Relaxed structures: Hf2WTiO8

In Hf2WTiO8, one Hf atom in 4 (site 1 of 2) was replaced by Nb, Er or Bi. All runs used one cell of 24 atoms, in which the atoms and the lattice relaxed.

Hf2WTiO8 (Pm), spin-polarized, relaxed in PBEsol:
{"group": "Pm", "cell": {"a": 4.777, "b": 3.074, "c": 9.521, "beta": 90.5}, "sites": [["Hf", "1a", 0.5052, 0, 0.7425], ["Hf", "1b", 0.0073, 0.5, 0.0032], ["O", "1a", 0.1842, 0, 0.5886], ["O", "1a", 0.2044, 0, 0.1108], ["O", "1a", 0.7994, 0, 0.3987], ["O", "1a", 0.8054, 0, 0.9031], ["O", "1b", 0.29, 0.5, 0.3499], ["O", "1b", 0.3039, 0.5, 0.846], ["O", "1b", 0.6806, 0.5, 0.1518], ["O", "1b", 0.7018, 0.5, 0.6425], ["Ti", "1b", 0.0088, 0.5, 0.5011], ["W", "1a", 0.509, 0, 0.2619]]}

Nb substituting for Hf (site 1 of 2) in Hf2WTiO8 (Pm), 1 in 4, spin-polarized, relaxed in PBEsol:
24
Lattice="4.7668 -3.0535 0.0268 -4.7668 -3.0535 -0.0268 -0.0535 3.0535 -9.5271" pbc="T T T"
O -0.941 0 -8.555
O 3.756 0 -8.563
O 1.437 -1.535 -8.046
O 1.437 1.535 -8.046
Nb 2.29 0 -7.083
Hf -2.362 0 -7.015
O -1.468 -1.652 -6.156
O 3.299 -1.402 -6.129
O 0.849 0 -5.722
O 0.909 -3.053 -5.599
Ti -4.777 -1.524 -4.787
Ti -0.01 -1.53 -4.76
O -0.999 0 -3.85
O -0.989 -3.053 -3.801
O -3.413 -1.519 -3.352
O 1.354 -1.534 -3.326
W -2.367 -3.053 -2.509
W 2.4 -3.053 -2.482
O -1.499 -4.575 -1.463
O -1.499 -1.532 -1.463
O -3.781 -3.053 -1.049
O 0.985 -3.053 -1.016
Hf 0.018 -4.581 -0.026
Hf 0.018 -1.525 -0.026

Nb substituting for Hf (site 1 of 2) in Hf2WTiO8 (Pm), 1 in 4, spin-polarized, relaxed in r2SCAN (doubtful):
24
Lattice="4.7461 -3.1313 0.0268 -4.7461 -3.1313 -0.0268 -0.0536 3.1313 -9.4682" pbc="T T T"
O -0.974 0 -8.534
O 3.761 0 -8.503
O 1.417 -1.533 -7.986
O 1.417 1.533 -7.986
Hf -2.426 0 -7.027
Nb 2.324 0 -6.987
O -1.489 -1.643 -6.14
O 3.257 -1.488 -6.114
O 0.865 0 -5.665
O 0.864 -3.131 -5.552
Ti -4.746 -1.578 -4.737
Ti 0 -1.554 -4.71
O -0.981 -3.131 -3.754
O -0.954 0 -3.843
O -3.332 -1.59 -3.331
O 1.414 -1.541 -3.305
W -2.36 -3.131 -2.483
W 2.371 -3.131 -2.465
O -1.481 -4.685 -1.49
O -1.481 -1.577 -1.49
O -3.759 -3.131 -1.018
O 0.962 -3.131 -0.989
Hf -0.001 -4.691 -0.035
Hf -0.001 -1.572 -0.035

Nb substituting for Hf (site 1 of 2) in Hf2WTiO8 (Pm), 1 in 4, spin-polarized, relaxed in HSE06 (doubtful):
24
Lattice="4.7477 -3.1514 0.0355 -4.7477 -3.1514 -0.0355 -0.0711 3.1514 -9.463" pbc="T T T"
O -1 0 -8.55
O 3.751 0 -8.501
O 1.402 -1.526 -7.99
O 1.402 1.526 -7.99
Hf -2.468 0 -7.045
Nb 2.307 0 -6.954
O -1.519 -1.657 -6.189
O 3.229 -1.494 -6.154
O 0.905 0 -5.688
O 0.85 -3.151 -5.539
Ti -4.761 -1.586 -4.737
Ti -0.013 -1.566 -4.701
O -0.962 0 -3.863
O -1.004 -3.151 -3.714
O -3.297 -1.615 -3.291
O 1.45 -1.536 -3.256
W -2.352 -3.151 -2.478
W 2.367 -3.151 -2.433
O -1.5 -4.714 -1.495
O -1.5 -1.588 -1.495
O -3.755 -3.151 -1.014
O 0.945 -3.151 -0.993
Hf -0.004 -4.721 -0.029
Hf -0.004 -1.582 -0.029
